Sn2Nb2SeTe7 (P3m1)

Sn2Nb2SeTe7 was built from W2Re2SeTe7 (P3m1; itself made from WTe2 by substitution) by replacing W by Ta, then replacing Ta by Sn, then replacing Re by Nb.

rVV10: plane-wave DFT, gave the structure

Computing times, on virtual CPUs of a shared Intel Xeon (Granite Rapids) server
Method | k-points | One run
rVV10 | 9×9×1 | 2.7 min on 1 CPU
r2SCAN | 9×9×1 | 1.8 min on 1 CPU
HSEsol | 5×5×1 | 5.7 min on 2 CPUs
One run is the wall time to compute the 12-atom cell from scratch, at fixed geometry with those k-points, plus any analysis of its bands, orbitals and charges, which differs between methods.

A machine-learned potential finds that this structure, once disturbed, distorts and gains at least 51 meV per atom. The density of states is a broadened average over interpolated bands, and can be 20% or more from the value at the Fermi level itself. The geometry comes from the rVV10 functional, which tends to make lattice constants too large, by up to about 3%.

The crystal is trigonal (P3m1). Its primitive cell in fractional coordinates:
a, b, c = 3.918, 3.918, 27.08 Å; α, β, γ = 90°, 90°, 120°
Se 0 0 0.0614
Te 0.6667 0.3333 0.4597
Te 0 0 0.1833
Te 0.6667 0.3333 0.2992
Te 0.6667 0.3333 0.9463
Te 0 0 0.5395
Te 0 0 0.6997
Te 0.6667 0.3333 0.8153
Sn 0 0 0.3678
Sn 0.6667 0.3333 0.631
Nb 0.6667 0.3333 0.1156
Nb 0 0 0.8811

Formation energy (eV/atom): rVV10 gives −0.167
Volume per atom (Å³): rVV10 gives 30.00
Density of states within 0.4 eV of E_F (states/eV per atom): rVV10 gives 0.74
Highest phonon at Γ (cm⁻¹): rVV10 gives 206

It has no band gap in rVV10, and the states at the Fermi level are mainly Nb d and Te p.

At 0 K, rVV10 finds it unstable, with imaginary vibration at the zone centre (down to 36i cm⁻¹).